Relaxed structures: MnFe2Ni3

A uniaxial stress strained MnFe2Ni3 along [100]. Positive strain is tensile. Indices refer to the conventional cell of the ordered crystal (C2/m). On the hexagonal axes of the simpler crystal in which Mn and Fe aren't told apart, [100] is of the type <10-10>. The atoms and the rest of the lattice relaxed, so that the only stress is the imposed one.

MnFe2Ni3 (C2/m), spin-polarized, relaxed in PBEsol (VASP):
{"group": "C2/m", "cell": {"a": 12.797, "b": 2.445, "c": 4.314, "beta": 109.27}, "sites": [["Fe", "4i", 0.1667, 0.5, 0.0002], ["Mn", "2a", 0, 0, 0], ["Ni", "2d", 0, 0.5, 0.5], ["Ni", "4i", 0.1669, 0, 0.501]]}

MnFe2Ni3 (C2/m), -1% uniaxial strain along [100], spin-polarized, relaxed in PBEsol (VASP):
{"group": "C2/m", "cell": {"a": 12.669, "b": 2.461, "c": 4.301, "beta": 108.64}, "sites": [["Fe", "4i", 0.1664, 0.5, 0.0004], ["Mn", "2a", 0, 0, 0], ["Ni", "2d", 0, 0.5, 0.5], ["Ni", "4i", 0.1669, 0, 0.5011]]}

MnFe2Ni3 (C2/m), -2% uniaxial strain along [100], spin-polarized, relaxed in PBEsol (VASP):
{"group": "C2/m", "cell": {"a": 12.541, "b": 2.477, "c": 4.287, "beta": 107.96}, "sites": [["Fe", "4i", 0.1665, 0.5, 0.0004], ["Mn", "2a", 0, 0, 0], ["Ni", "2d", 0, 0.5, 0.5], ["Ni", "4i", 0.1669, 0, 0.501]]}

MnFe2Ni3 (C2/m), -3% uniaxial strain along [100], spin-polarized, relaxed in PBEsol (VASP):
{"group": "C2/m", "cell": {"a": 12.414, "b": 2.495, "c": 4.27, "beta": 107.22}, "sites": [["Fe", "4i", 0.1665, 0.5, 0.0004], ["Mn", "2a", 0, 0, 0], ["Ni", "2d", 0, 0.5, 0.5], ["Ni", "4i", 0.1668, 0, 0.501]]}
